Relaxed structures: SnSiGe2

In SnSiGe2, every Sn atom was replaced by Ga or Pb. Each began in the structure of SnSiGe2, and the atoms and the lattice relaxed within its symmetry.

SnSiGe2 (P2), unstable to distortion according to a learned potential, relaxed in LDA (VASP):
{"group": "P2", "cell": {"a": 2.896, "b": 7.345, "c": 3.904, "beta": 111.57}, "sites": [["Ge", "1b", 0, 0.7286, 0.5], ["Ge", "1c", 0.5, 0.4914, 0], ["Si", "1d", 0.5, 0.272, 0.5], ["Sn", "1a", 0, 0.008, 0]]}

PbSiGe2 (P2), held on the lattice of SnSiGe2, relaxed in LDA (VASP):
{"group": "P2", "cell": {"a": 2.896, "b": 7.344, "c": 3.905, "beta": 111.6}, "sites": [["Ge", "1b", 0, 0.7187, 0.5], ["Ge", "1c", 0.5, 0.4921, 0], ["Pb", "1a", 0, 0.0066, 0], ["Si", "1d", 0.5, 0.2826, 0.5]]}
